Relaxed structures: Al2O3

Hydrostatic pressure was applied to Al2O3. The atoms and the lattice relaxed at each pressure.

Al2O3 (R-3c), at 10 GPa, relaxed in PBEsol (VASP):
{"group": "R-3c", "cell": {"a": 4.717, "c": 12.839}, "sites": [["Al", "12c", 0, 0, 0.148], ["O", "18e", 0, 0.3062, 0.25]]}

Al2O3 (R-3c), at 15 GPa, relaxed in PBEsol (VASP):
{"group": "R-3c", "cell": {"a": 4.691, "c": 12.76}, "sites": [["Al", "12c", 0, 0, 0.148], ["O", "18e", 0, 0.3064, 0.75]]}
